Relaxed structures: Ni3Al4

Films of Ni3Al4 with (001) faces were cut to different thicknesses. Each has the bulk's composition, and bare surfaces. The in-plane lattice was held at the bulk's, and all atoms relaxed.

The (001) surface of Ni3Al4 (C2/m), 9.0 Å film, relaxed in PBEsol (VASP):
14
Lattice="3.8431 0 0 -1.9215 5.6217 0 0 0 20.4601" pbc="T T F"
Ni 1.922 2.177 6.522
Al 0 3.586 6.708
Al 0 0.741 6.978
Ni 1.922 4.195 7.896
Al 1.922 1.999 8.891
Al 0 4.674 9.299
Ni 0 0.528 9.432
Ni 1.922 0.783 11.028
Al 0 2.259 11.161
Al 1.922 4.935 11.569
Ni 1.922 2.738 12.564
Al 1.922 0.57 13.482
Al 0 3.347 13.752
Ni 1.922 4.756 13.938

The (001) surface of Ni3Al4 (C2/m), 13.5 Å film, relaxed in PBEsol (VASP):
21
Lattice="3.8431 0 0 -1.9215 5.6217 0 0 0 24.9726" pbc="T T F"
Ni 1.922 2.177 6.505
Al 0 3.591 6.688
Al 0 0.745 6.972
Ni 1.922 4.194 7.868
Al 1.922 2 8.875
Al 0 4.684 9.263
Ni 0 0.528 9.423
Ni 1.922 0.78 11.006
Al 0 2.258 11.154
Al 1.922 4.926 11.547
Ni 1.922 2.748 12.486
Al 1.922 0.571 13.426
Al 0 3.239 13.818
Ni 1.922 4.716 13.967
Ni 0 4.969 15.549
Al 0 0.813 15.71
Al 1.922 3.497 16.097
Ni 1.922 1.302 17.105
Al 0 4.751 18
Al 0 1.905 18.285
Ni 1.922 3.32 18.468
